Computed properties of K2CdThS4 (P2/m)

K2CdThS4 was modelled from Li2CaThTe4 (P2/m) by replacing Ca by Cd, then replacing Li by K, then replacing Te by S.

We optimised the atoms and lattice with plane-wave r2SCAN in our DFT code, keeping the symmetry. We then ran the hybrid HSE06 (VASP) on the result. For comparison we relaxed it with PBEsol (our DFT code).

Computing times, on virtual CPUs of a shared Intel Xeon server
Method | k-points | One run
r2SCAN (our DFT code) | 3×6×4 | 1.7 min on 1 CPU
PBEsol (our DFT code) | 3×6×4 | 87 s on 1 CPU
r2SCAN+D4 (our DFT code) | 3×6×4 | 2.8 min on 1 CPU
RS-DDH (our DFT code) | 2×3×2 | 2 min on 1 CPU
HSE06 (VASP) | 2×4×3 | not given
One run is the wall time to compute the 8-atom cell from scratch, at fixed geometry with those k-points, plus any analysis of its bands, orbitals and charges, which differs between methods. One run of RS-DDH (our DFT code) leaves out the run for its permittivity. Semilocal runs correct the energies, forces and stresses of HSE06 (VASP) for a coarse k-mesh, and a single run's time leaves them out.

Spin-orbit coupling is left out of the properties listed below, though the crystal holds Th. The formation energy's elemental references include the S8 molecule. The HSE06 k-mesh is coarse, which can put its gap about 0.05 eV off.

Monoclinic, P2/m (No. 10), with a = 6.988 Å, b = 4.137 Å, c = 7.781 Å, β = 108.9°
K 1a (0, 0, 0), 1e (1/2, 1/2, 0)
Cd 1f (0, 1/2, 1/2)
S 2m (0.232, 0, 0.698), 2n (0.271, 1/2, 0.286)
Th 1g (1/2, 0, 1/2)

K has 6 S at 3.13 to 3.26 Å; Th has 6 S at 2.79 to 2.80 Å; Cd has 6 S at 2.77 to 2.90 Å.

At 0 K, r2SCAN finds no imaginary vibration at the zone centre.

Band gap (eV): r2SCAN gives 2.50, HSE06 gives 2.93, PBEsol gives 2.02
Formation energy (eV/atom): r2SCAN gives −1.665, PBEsol gives −1.415
Volume per atom (Å³): r2SCAN gives 26.60, PBEsol gives 25.75
Mean static permittivity: r2SCAN gives 13.8, PBEsol gives 14.7
Bulk modulus (GPa): PBEsol gives 42
Harmonic-mean electron mass (m_e): r2SCAN gives 0.745, HSE06 gives 0.700, PBEsol gives 0.633

In r2SCAN the gap is indirect; the valence edge is mainly S p; the conduction edge is mainly Th d. EV93 in the program VASP disagrees on the harmonic-mean electron mass, giving 1.042 m_e.